Crystal record: Al2B2As3P (Pm)

Al2B2As3P was modelled from AlBP2 (Pmn21; itself made from BP by substitution) by replacing 75% of the P by As in an ordered pattern.

How was it computed?
We optimised the atoms and lattice with plane-wave HSE06 in our DFT code, keeping the symmetry. For comparison we relaxed it with r2SCAN (our DFT code) and r2SCAN+D3(BJ)+SOC (our DFT code).

Computing times, on virtual CPUs of a shared Intel Xeon server
Method | k-points | One run
HSE06 (our DFT code) | 8×4×5 | 3.9 min on 2 CPUs
r2SCAN (our DFT code) | 8×4×5 | 2 min on 1 CPU
r2SCAN+D3(BJ)+SOC (our DFT code) | 8×4×5 | 3.9 min on 1 CPU
PBE0 (PySCF) | 4×2×3 | not given
One run is the wall time to compute the 8-atom cell from scratch, at fixed geometry with those k-points, plus any analysis of its bands, orbitals and charges, which differs between methods.

Where are the atoms?
data_Al2B2As3P
_symmetry_space_group_name_H-M 'Pm'
_symmetry_Int_Tables_number 6
_cell_length_a 5.893
_cell_length_b 3.576
_cell_length_c 6.54
_cell_angle_alpha 90
_cell_angle_beta 90.15
_cell_angle_gamma 90
loop_
_atom_site_label
_atom_site_fract_x
_atom_site_fract_y
_atom_site_fract_z
B1 0.4902 0.5 0.0638
B2 0.0083 0 0.9435
Al1 0.5039 0 0.581
Al2 0.0068 0.5 0.4117
P1 0.1433 0.5 0.0663
As1 0.6397 0 0.9349
As2 0.1035 0 0.6366
As3 0.6044 0.5 0.3621

What is known of its stability?
At 0 K, HSE06 finds no imaginary vibration at the zone centre. Its HSE06 energy of mixing from AlBP2 and AlBAs2 in the Pmn21 structure is +30 meV/atom.

What does the calculation predict?
Method | Band gap (eV) | Volume per atom (Å³) | Harmonic-mean hole mass (m_e)
HSE06 | 0.79 | 17.22 | n/a
r2SCAN | 0.51 | 17.36 | 0.39
r2SCAN+D3(BJ)+SOC | 0.46 | 17.12 | 0.39

In HSE06 the gap is indirect. PBE0 typically makes a semiconductor's gap 0.5 eV too wide. The hybrid PBE0 in the program PySCF disagrees on the band gap, giving 1.56 eV. PBEsol in our DFT code disagrees on the band gap, giving 0.04 eV. RPA@r2SCAN in the program VASP has no result, as it didn't converge within the allowed steps.